Relaxed structures: MgGeAs2

Hydrostatic pressure was applied to MgGeAs2. The atoms and the lattice relaxed at each pressure.

MgGeAs2 (I-42d), relaxed in MS-PBEl (VASP):
{"group": "I-42d", "cell": {"a": 6.013, "c": 11.177}, "sites": [["As", "8d", 0.2237, 0.75, 0.625], ["Ge", "4b", 0, 0, 0.5], ["Mg", "4a", 0, 0, 0]]}

MgGeAs2 (I-42d), at 1.5 GPa, relaxed in HSE06 (our DFT code):
{"group": "I-42d", "cell": {"a": 5.927, "c": 10.994}, "sites": [["As", "8d", 0.2249, 0.75, 0.625], ["Ge", "4b", 0, 0, 0.5], ["Mg", "4a", 0, 0, 0]]}

MgGeAs2 (I-42d), at 1.5 GPa, relaxed in PBEsol (our DFT code):
{"group": "I-42d", "cell": {"a": 5.931, "c": 10.911}, "sites": [["As", "8d", 0.2256, 0.75, 0.625], ["Ge", "4b", 0, 0, 0.5], ["Mg", "4a", 0, 0, 0]]}

MgGeAs2 (I-42d), at 1.5 GPa, relaxed in r2SCAN (our DFT code):
{"group": "I-42d", "cell": {"a": 5.922, "c": 10.986}, "sites": [["As", "8d", 0.2254, 0.75, 0.625], ["Ge", "4b", 0, 0, 0.5], ["Mg", "4a", 0, 0, 0]]}

MgGeAs2 (I-42d), at 1.5 GPa, relaxed in LDA (VASP):
{"group": "I-42d", "cell": {"a": 5.883, "c": 10.863}, "sites": [["As", "8d", 0.2267, 0.75, 0.625], ["Ge", "4b", 0, 0, 0.5], ["Mg", "4a", 0, 0, 0]]}

MgGeAs2 (I-42d), at 1.5 GPa, relaxed in MS-PBEl (VASP):
{"group": "I-42d", "cell": {"a": 5.966, "c": 11.047}, "sites": [["As", "8d", 0.2243, 0.75, 0.625], ["Ge", "4b", 0, 0, 0.5], ["Mg", "4a", 0, 0, 0]]}

MgGeAs2 (I-42d), at 3 GPa, relaxed in HSE06 (our DFT code):
{"group": "I-42d", "cell": {"a": 5.892, "c": 10.883}, "sites": [["As", "8d", 0.2255, 0.75, 0.625], ["Ge", "4b", 0, 0, 0.5], ["Mg", "4a", 0, 0, 0]]}

MgGeAs2 (I-42d), at 3 GPa, relaxed in PBEsol (our DFT code):
{"group": "I-42d", "cell": {"a": 5.901, "c": 10.773}, "sites": [["As", "8d", 0.2262, 0.75, 0.625], ["Ge", "4b", 0, 0, 0.5], ["Mg", "4a", 0, 0, 0]]}

MgGeAs2 (I-42d), at 3 GPa, relaxed in r2SCAN (our DFT code):
{"group": "I-42d", "cell": {"a": 5.887, "c": 10.874}, "sites": [["As", "8d", 0.226, 0.75, 0.625], ["Ge", "4b", 0, 0, 0.5], ["Mg", "4a", 0, 0, 0]]}

MgGeAs2 (I-42d), at 3 GPa, relaxed in LDA (VASP):
{"group": "I-42d", "cell": {"a": 5.853, "c": 10.741}, "sites": [["As", "8d", 0.2273, 0.75, 0.625], ["Ge", "4b", 0, 0, 0.5], ["Mg", "4a", 0, 0, 0]]}

MgGeAs2 (I-42d), at 3 GPa, relaxed in MS-PBEl (VASP):
{"group": "I-42d", "cell": {"a": 5.922, "c": 10.94}, "sites": [["As", "8d", 0.225, 0.75, 0.625], ["Ge", "4b", 0, 0, 0.5], ["Mg", "4a", 0, 0, 0]]}

MgGeAs2 (I-42d), at 4.5 GPa, relaxed in HSE06 (our DFT code):
{"group": "I-42d", "cell": {"a": 5.863, "c": 10.774}, "sites": [["As", "8d", 0.2261, 0.75, 0.625], ["Ge", "4b", 0, 0, 0.5], ["Mg", "4a", 0, 0, 0]]}

MgGeAs2 (I-42d), at 4.5 GPa, relaxed in PBEsol (our DFT code):
{"group": "I-42d", "cell": {"a": 5.876, "c": 10.633}, "sites": [["As", "8d", 0.2268, 0.75, 0.625], ["Ge", "4b", 0, 0, 0.5], ["Mg", "4a", 0, 0, 0]]}

MgGeAs2 (I-42d), at 4.5 GPa, relaxed in r2SCAN (our DFT code):
{"group": "I-42d", "cell": {"a": 5.858, "c": 10.764}, "sites": [["As", "8d", 0.2266, 0.75, 0.625], ["Ge", "4b", 0, 0, 0.5], ["Mg", "4a", 0, 0, 0]]}

MgGeAs2 (I-42d), at 4.5 GPa, relaxed in LDA (VASP):
{"group": "I-42d", "cell": {"a": 5.828, "c": 10.616}, "sites": [["As", "8d", 0.2278, 0.75, 0.625], ["Ge", "4b", 0, 0, 0.5], ["Mg", "4a", 0, 0, 0]]}

MgGeAs2 (I-42d), at 4.5 GPa, relaxed in MS-PBEl (VASP):
{"group": "I-42d", "cell": {"a": 5.882, "c": 10.855}, "sites": [["As", "8d", 0.2256, 0.75, 0.625], ["Ge", "4b", 0, 0, 0.5], ["Mg", "4a", 0, 0, 0]]}
